Relaxed structures: MgCdSi2P4

Biaxial strain was applied to MgCdSi2P4 in the (001) plane. Positive strain is tensile. The atoms and the rest of the lattice relaxed, so that the only stress is the imposed one.

MgCdSi2P4 (I-4), relaxed in HSE06 (our DFT code):
{"group": "I-4", "cell": {"a": 5.699, "c": 10.35}, "sites": [["Cd", "2d", 0, 0.5, 0.75], ["Mg", "2a", 0, 0, 0], ["P", "8g", 0.2053, 0.2531, 0.3769], ["Si", "2b", 0, 0, 0.5], ["Si", "2c", 0, 0.5, 0.25]]}

MgCdSi2P4 (I-4), relaxed in HISS (our DFT code):
{"group": "I-4", "cell": {"a": 5.673, "c": 10.327}, "sites": [["Cd", "2d", 0, 0.5, 0.75], ["Mg", "2a", 0, 0, 0], ["P", "8g", 0.2048, 0.2527, 0.3767], ["Si", "2b", 0, 0, 0.5], ["Si", "2c", 0, 0.5, 0.25]]}

MgCdSi2P4 (I-4), relaxed in LDA (SIESTA):
{"group": "I-4", "cell": {"a": 5.647, "c": 10.337}, "sites": [["Cd", "2d", 0, 0.5, 0.75], ["Mg", "2a", 0, 0, 0], ["P", "8g", 0.2095, 0.2514, 0.3761], ["Si", "2b", 0, 0, 0.5], ["Si", "2c", 0, 0.5, 0.25]]}

MgCdSi2P4 (I-4), -2.4% biaxial strain in the (001) plane, relaxed in HSE06 (our DFT code):
{"group": "I-4", "cell": {"a": 5.562, "c": 10.664}, "sites": [["Cd", "2d", 0, 0.5, 0.75], ["Mg", "2a", 0, 0, 0], ["P", "8g", 0.207, 0.2534, 0.3767], ["Si", "2b", 0, 0, 0.5], ["Si", "2c", 0, 0.5, 0.25]]}

MgCdSi2P4 (I-4), -2.4% biaxial strain in the (001) plane, relaxed in PBEsol (our DFT code):
{"group": "I-4", "cell": {"a": 5.539, "c": 10.662}, "sites": [["Cd", "2d", 0, 0.5, 0.75], ["Mg", "2a", 0, 0, 0], ["P", "8g", 0.209, 0.2522, 0.3761], ["Si", "2b", 0, 0, 0.5], ["Si", "2c", 0, 0.5, 0.25]]}

MgCdSi2P4 (I-4), -2.4% biaxial strain in the (001) plane, relaxed in r2SCAN (our DFT code):
{"group": "I-4", "cell": {"a": 5.565, "c": 10.671}, "sites": [["Cd", "2d", 0, 0.5, 0.75], ["Mg", "2a", 0, 0, 0], ["P", "8g", 0.2073, 0.2533, 0.3766], ["Si", "2b", 0, 0, 0.5], ["Si", "2c", 0, 0.5, 0.25]]}

MgCdSi2P4 (I-4), -2.4% biaxial strain in the (001) plane, relaxed in HISS (our DFT code):
{"group": "I-4", "cell": {"a": 5.537, "c": 10.63}, "sites": [["Cd", "2d", 0, 0.5, 0.75], ["Mg", "2a", 0, 0, 0], ["P", "8g", 0.2066, 0.253, 0.3765], ["Si", "2b", 0, 0, 0.5], ["Si", "2c", 0, 0.5, 0.25]]}

MgCdSi2P4 (I-4), -2.4% biaxial strain in the (001) plane, relaxed in LDA (SIESTA):
{"group": "I-4", "cell": {"a": 5.512, "c": 10.66}, "sites": [["Cd", "2d", 0, 0.5, 0.75], ["Mg", "2a", 0, 0, 0], ["P", "8g", 0.211, 0.2518, 0.3759], ["Si", "2b", 0, 0, 0.5], ["Si", "2c", 0, 0.5, 0.25]]}

MgCdSi2P4 (I-4), -1.2% biaxial strain in the (001) plane, relaxed in HSE06 (our DFT code):
{"group": "I-4", "cell": {"a": 5.631, "c": 10.51}, "sites": [["Cd", "2d", 0, 0.5, 0.75], ["Mg", "2a", 0, 0, 0], ["P", "8g", 0.2062, 0.2532, 0.3768], ["Si", "2b", 0, 0, 0.5], ["Si", "2c", 0, 0.5, 0.25]]}

MgCdSi2P4 (I-4), -1.2% biaxial strain in the (001) plane, relaxed in PBEsol (our DFT code):
{"group": "I-4", "cell": {"a": 5.608, "c": 10.501}, "sites": [["Cd", "2d", 0, 0.5, 0.75], ["Mg", "2a", 0, 0, 0], ["P", "8g", 0.2082, 0.2521, 0.3762], ["Si", "2b", 0, 0, 0.5], ["Si", "2c", 0, 0.5, 0.25]]}

MgCdSi2P4 (I-4), -1.2% biaxial strain in the (001) plane, relaxed in r2SCAN (our DFT code):
{"group": "I-4", "cell": {"a": 5.633, "c": 10.516}, "sites": [["Cd", "2d", 0, 0.5, 0.75], ["Mg", "2a", 0, 0, 0], ["P", "8g", 0.2065, 0.2531, 0.3767], ["Si", "2b", 0, 0, 0.5], ["Si", "2c", 0, 0.5, 0.25]]}

MgCdSi2P4 (I-4), -1.2% biaxial strain in the (001) plane, relaxed in HISS (our DFT code):
{"group": "I-4", "cell": {"a": 5.606, "c": 10.479}, "sites": [["Cd", "2d", 0, 0.5, 0.75], ["Mg", "2a", 0, 0, 0], ["P", "8g", 0.2057, 0.2529, 0.3766], ["Si", "2b", 0, 0, 0.5], ["Si", "2c", 0, 0.5, 0.25]]}

MgCdSi2P4 (I-4), -1.2% biaxial strain in the (001) plane, relaxed in LDA (SIESTA):
{"group": "I-4", "cell": {"a": 5.579, "c": 10.501}, "sites": [["Cd", "2d", 0, 0.5, 0.75], ["Mg", "2a", 0, 0, 0], ["P", "8g", 0.2103, 0.2516, 0.376], ["Si", "2b", 0, 0, 0.5], ["Si", "2c", 0, 0.5, 0.25]]}

MgCdSi2P4 (I-4), +1.2% biaxial strain in the (001) plane, relaxed in HSE06 (our DFT code):
{"group": "I-4", "cell": {"a": 5.767, "c": 10.186}, "sites": [["Cd", "2d", 0, 0.5, 0.75], ["Mg", "2a", 0, 0, 0], ["P", "8g", 0.2043, 0.2529, 0.377], ["Si", "2b", 0, 0, 0.5], ["Si", "2c", 0, 0.5, 0.25]]}

MgCdSi2P4 (I-4), +1.2% biaxial strain in the (001) plane, relaxed in PBEsol (our DFT code):
{"group": "I-4", "cell": {"a": 5.744, "c": 10.16}, "sites": [["Cd", "2d", 0, 0.5, 0.75], ["Mg", "2a", 0, 0, 0], ["P", "8g", 0.2066, 0.2518, 0.3765], ["Si", "2b", 0, 0, 0.5], ["Si", "2c", 0, 0.5, 0.25]]}

MgCdSi2P4 (I-4), +1.2% biaxial strain in the (001) plane, relaxed in r2SCAN (our DFT code):
{"group": "I-4", "cell": {"a": 5.77, "c": 10.189}, "sites": [["Cd", "2d", 0, 0.5, 0.75], ["Mg", "2a", 0, 0, 0], ["P", "8g", 0.2047, 0.2529, 0.377], ["Si", "2b", 0, 0, 0.5], ["Si", "2c", 0, 0.5, 0.25]]}

MgCdSi2P4 (I-4), +1.2% biaxial strain in the (001) plane, relaxed in HISS (our DFT code):
{"group": "I-4", "cell": {"a": 5.742, "c": 10.163}, "sites": [["Cd", "2d", 0, 0.5, 0.75], ["Mg", "2a", 0, 0, 0], ["P", "8g", 0.2038, 0.2526, 0.3768], ["Si", "2b", 0, 0, 0.5], ["Si", "2c", 0, 0.5, 0.25]]}

MgCdSi2P4 (I-4), +1.2% biaxial strain in the (001) plane, relaxed in LDA (SIESTA):
{"group": "I-4", "cell": {"a": 5.715, "c": 10.163}, "sites": [["Cd", "2d", 0, 0.5, 0.75], ["Mg", "2a", 0, 0, 0], ["P", "8g", 0.2087, 0.2512, 0.3762], ["Si", "2b", 0, 0, 0.5], ["Si", "2c", 0, 0.5, 0.25]]}

MgCdSi2P4 (I-4), +2.4% biaxial strain in the (001) plane, relaxed in HSE06 (our DFT code):
{"group": "I-4", "cell": {"a": 5.836, "c": 10.014}, "sites": [["Cd", "2d", 0, 0.5, 0.75], ["Mg", "2a", 0, 0, 0], ["P", "8g", 0.2034, 0.2528, 0.3772], ["Si", "2b", 0, 0, 0.5], ["Si", "2c", 0, 0.5, 0.25]]}

MgCdSi2P4 (I-4), +2.4% biaxial strain in the (001) plane, relaxed in PBEsol (our DFT code):
{"group": "I-4", "cell": {"a": 5.812, "c": 9.978}, "sites": [["Cd", "2d", 0, 0.5, 0.75], ["Mg", "2a", 0, 0, 0], ["P", "8g", 0.2058, 0.2516, 0.3766], ["Si", "2b", 0, 0, 0.5], ["Si", "2c", 0, 0.5, 0.25]]}

MgCdSi2P4 (I-4), +2.4% biaxial strain in the (001) plane, relaxed in r2SCAN (our DFT code):
{"group": "I-4", "cell": {"a": 5.839, "c": 10.015}, "sites": [["Cd", "2d", 0, 0.5, 0.75], ["Mg", "2a", 0, 0, 0], ["P", "8g", 0.2037, 0.2528, 0.3771], ["Si", "2b", 0, 0, 0.5], ["Si", "2c", 0, 0.5, 0.25]]}

MgCdSi2P4 (I-4), +2.4% biaxial strain in the (001) plane, relaxed in HISS (our DFT code):
{"group": "I-4", "cell": {"a": 5.81, "c": 9.996}, "sites": [["Cd", "2d", 0, 0.5, 0.75], ["Mg", "2a", 0, 0, 0], ["P", "8g", 0.2028, 0.2524, 0.3769], ["Si", "2b", 0, 0, 0.5], ["Si", "2c", 0, 0.5, 0.25]]}

MgCdSi2P4 (I-4), +2.4% biaxial strain in the (001) plane, relaxed in LDA (SIESTA):
{"group": "I-4", "cell": {"a": 5.783, "c": 9.981}, "sites": [["Cd", "2d", 0, 0.5, 0.75], ["Mg", "2a", 0, 0, 0], ["P", "8g", 0.2079, 0.2511, 0.3763], ["Si", "2b", 0, 0, 0.5], ["Si", "2c", 0, 0.5, 0.25]]}

MgCdSi2P4 (I-4), +2.4% biaxial strain in the (001) plane, other dimensions held, relaxed in HSE06 (our DFT code):
{"group": "I-4", "cell": {"a": 5.836, "c": 10.351}, "sites": [["Cd", "2d", 0, 0.5, 0.75], ["Mg", "2a", 0, 0, 0], ["P", "8g", 0.2029, 0.2527, 0.3768], ["Si", "2b", 0, 0, 0.5], ["Si", "2c", 0, 0.5, 0.25]]}

MgCdSi2P4 (I-4), +2.4% biaxial strain in the (001) plane, other dimensions held, relaxed in PBEsol (our DFT code):
{"group": "I-4", "cell": {"a": 5.812, "c": 10.334}, "sites": [["Cd", "2d", 0, 0.5, 0.75], ["Mg", "2a", 0, 0, 0], ["P", "8g", 0.2052, 0.2515, 0.3762], ["Si", "2b", 0, 0, 0.5], ["Si", "2c", 0, 0.5, 0.25]]}

MgCdSi2P4 (I-4), +2.4% biaxial strain in the (001) plane, other dimensions held, relaxed in r2SCAN (our DFT code):
{"group": "I-4", "cell": {"a": 5.839, "c": 10.356}, "sites": [["Cd", "2d", 0, 0.5, 0.75], ["Mg", "2a", 0, 0, 0], ["P", "8g", 0.2033, 0.2527, 0.3768], ["Si", "2b", 0, 0, 0.5], ["Si", "2c", 0, 0.5, 0.25]]}

MgCdSi2P4 (I-4), +2.4% biaxial strain in the (001) plane, other dimensions held, relaxed in HISS (our DFT code):
{"group": "I-4", "cell": {"a": 5.81, "c": 10.324}, "sites": [["Cd", "2d", 0, 0.5, 0.75], ["Mg", "2a", 0, 0, 0], ["P", "8g", 0.2024, 0.2523, 0.3766], ["Si", "2b", 0, 0, 0.5], ["Si", "2c", 0, 0.5, 0.25]]}

MgCdSi2P4 (I-4), +2.4% biaxial strain in the (001) plane, other dimensions held, relaxed in LDA (SIESTA):
{"group": "I-4", "cell": {"a": 5.783, "c": 10.336}, "sites": [["Cd", "2d", 0, 0.5, 0.75], ["Mg", "2a", 0, 0, 0], ["P", "8g", 0.2075, 0.2509, 0.3759], ["Si", "2b", 0, 0, 0.5], ["Si", "2c", 0, 0.5, 0.25]]}
